Relaxed structures: Ga2AsSb

The amount of Sn in strained Ga2AsSb was varied, by putting it in place of one Sb atom in cells of 64, 32 and 16 atoms. In each cell the atoms and the lattice normal to the strained plane relaxed.

Ga2AsSb (P-4m2), under +2.4% of biaxial strain in the (001) plane, relaxed in PBEsol (our DFT code):
{"group": "P-4m2", "cell": {"a": 4.278, "c": 5.737}, "sites": [["As", "1b", 0.5, 0.5, 0], ["Ga", "2g", 0, 0.5, 0.2327], ["Sb", "1d", 0, 0, 0.5]]}

Ga2AsSb (P-4m2), under +2.4% of biaxial strain in the (001) plane, relaxed in LDA (Quantum ESPRESSO):
{"group": "P-4m2", "cell": {"a": 4.278, "c": 5.612}, "sites": [["As", "1b", 0.5, 0.5, 0], ["Ga", "2g", 0, 0.5, 0.2328], ["Sb", "1d", 0, 0, 0.5]]}

Ga2AsSb (P-4m2), under +2.4% of biaxial strain in the (001) plane, relaxed in MS2 (VASP):
{"group": "P-4m2", "cell": {"a": 4.278, "c": 5.758}, "sites": [["As", "1b", 0.5, 0.5, 0], ["Ga", "2g", 0, 0.5, 0.2341], ["Sb", "1d", 0, 0, 0.5]]}

Sn substituting for Sb in Ga2AsSb (P-4m2), under +2.4% of biaxial strain in the (001) plane, 6.25% Sn, relaxed in PBEsol (our DFT code):
{"group": "I-42m", "cell": {"a": 12.1, "c": 23.015}, "sites": [["As", "16j", 0.0001, 0.2499, 0.6249], ["As", "16j", 0.0005, 0.2506, 0.8748], ["Ga", "8i", 0.1228, 0.1228, 0.9334], ["Ga", "8i", 0.125, 0.125, 0.4331], ["Ga", "8i", 0.125, 0.125, 0.6831], ["Ga", "8i", 0.1252, 0.1252, 0.1828], ["Ga", "16j", 0.1244, 0.3749, 0.3168], ["Ga", "16j", 0.125, 0.3745, 0.0667], ["Sb", "2b", 0, 0, 0.5], ["Sb", "4c", 0, 0.5, 0], ["Sb", "4d", 0, 0.5, 0.25], ["Sb", "4e", 0, 0, 0.2498], ["Sb", "8i", 0.2495, 0.2495, 0.9995], ["Sb", "8i", 0.25, 0.25, 0.7502], ["Sn", "2a", 0, 0, 0]]}

Sn substituting for Sb in Ga2AsSb (P-4m2), under +2.4% of biaxial strain in the (001) plane, 12.5% Sn, relaxed in PBEsol (our DFT code):
{"group": "I-42m", "cell": {"a": 12.1, "c": 11.491}, "sites": [["As", "16j", 0.0005, 0.2503, 0.7503], ["Ga", "8i", 0.1229, 0.1229, 0.6328], ["Ga", "8i", 0.125, 0.125, 0.1341], ["Ga", "16j", 0.1247, 0.3745, 0.3664], ["Sb", "2a", 0, 0, 0], ["Sb", "4c", 0, 0.5, 0], ["Sb", "8i", 0.2496, 0.2496, 0.5008], ["Sn", "2b", 0, 0, 0.5]]}

Sn substituting for Sb in Ga2AsSb (P-4m2), under +2.4% of biaxial strain in the (001) plane, 25% Sn, relaxed in PBEsol (our DFT code):
{"group": "I-4m2", "cell": {"a": 8.556, "c": 11.492}, "sites": [["As", "8h", 0.2496, 0.2504, 0.25], ["Ga", "8i", 0, 0.2461, 0.1331], ["Ga", "8i", 0, 0.251, 0.6338], ["Sb", "2b", 0, 0, 0.5], ["Sb", "4f", 0, 0.5, 0.0023], ["Sn", "2a", 0, 0, 0]]}

Sn substituting for Sb in Ga2AsSb (P-4m2), under +2.4% of biaxial strain in the (001) plane, 25% Sn, relaxed in LDA (Quantum ESPRESSO):
{"group": "I-4m2", "cell": {"a": 8.556, "c": 11.225}, "sites": [["As", "8h", 0.2496, 0.2504, 0.25], ["Ga", "8i", 0, 0.2463, 0.1325], ["Ga", "8i", 0, 0.2509, 0.6338], ["Sb", "2b", 0, 0, 0.5], ["Sb", "4f", 0, 0.5, 0.0024], ["Sn", "2a", 0, 0, 0]]}

Sn substituting for Sb in Ga2AsSb (P-4m2), under +2.4% of biaxial strain in the (001) plane, 25% Sn, relaxed in MS2 (VASP):
{"group": "I-4m2", "cell": {"a": 8.556, "c": 11.511}, "sites": [["As", "8h", 0.2498, 0.2502, 0.75], ["Ga", "8i", 0, 0.2446, 0.1329], ["Ga", "8i", 0, 0.2529, 0.6326], ["Sb", "2b", 0, 0, 0.5], ["Sb", "4f", 0, 0.5, 0.0042], ["Sn", "2a", 0, 0, 0]]}
